Relaxed structures: Ga4AlAs5

One point defect at a time was put into Ga4AlAs5: Ga vacancy (site 3 of 4); Ga vacancy (site 4 of 4). The perfect cell has 30 atoms. Its lattice was held, and the atoms relaxed.

A neutral Ga vacancy (site 3 of 4) in Ga4AlAs5 (Cm), 30-atom cell, relaxed in PBE (GPAW):
29
Lattice="-6.7559 6.1154 0.0021 6.7559 6.1154 -0.0021 4.916 0 -8.6824" pbc="T T T"
Ga 5.008 4.077 -8.668
As 7.508 4.077 -8.49
As 7.363 8.161 -8.251
As 0.607 6.109 -8.249
Ga 7.948 6.043 -7
Ga 1.192 8.226 -6.998
Ga 1.247 4.077 -6.935
As 3.726 4.077 -6.497
As 10.422 6.123 -6.519
As 3.666 8.147 -6.517
Ga 4.289 10.192 -5.213
Ga 4.285 2.036 -5.134
Ga 4.285 6.118 -5.134
As 6.776 6.109 -4.769
As 0.02 8.161 -4.767
As 0.013 4.077 -4.749
Al 0.676 2.045 -3.459
Al 0.676 6.109 -3.459
Al 0.56 10.192 -3.421
As 3.043 10.192 -3.036
As 3.123 2.171 -2.929
As 3.123 5.982 -2.929
Ga -3.073 6.154 -1.745
Ga 3.683 8.115 -1.747
As -0.847 10.192 -1.351
As -0.599 2.046 -1.307
As -0.599 6.108 -1.307
Ga 6.714 6.066 -0.046
Ga -0.042 8.203 -0.043

A neutral Ga vacancy (site 4 of 4) in Ga4AlAs5 (Cm), 30-atom cell, relaxed in PBE (GPAW):
29
Lattice="-6.7559 6.1154 0.0021 6.7559 6.1154 -0.0021 4.916 0 -8.6824" pbc="T T T"
Ga 4.898 4.081 -8.613
Ga -1.858 6.111 -8.611
As 7.39 4.064 -8.254
As 0.634 6.128 -8.252
As 7.38 8.154 -8.237
Ga 1.295 4.072 -6.923
Ga 8.051 6.121 -6.925
Ga 1.184 8.154 -6.874
As 3.677 8.154 -6.511
As 3.751 0.136 -6.397
As 3.751 3.941 -6.397
Ga 4.303 6.077 -5.214
Ga 4.303 10.231 -5.214
As 0.018 4.069 -4.755
As 6.774 6.123 -4.757
As -0.232 8.154 -4.813
Al 0.699 2.038 -3.46
Al 0.57 6.166 -3.519
Al 0.57 10.142 -3.519
As 3.186 2.038 -3.267
As 3.044 6.125 -3.047
As 3.044 10.183 -3.047
Ga 3.651 4.01 -1.799
Ga -3.105 6.182 -1.797
Ga 3.705 8.154 -1.734
As -0.573 2.038 -1.295
As -0.632 6.108 -1.318
As -0.632 10.199 -1.318
Ga -0.017 8.154 -0.012
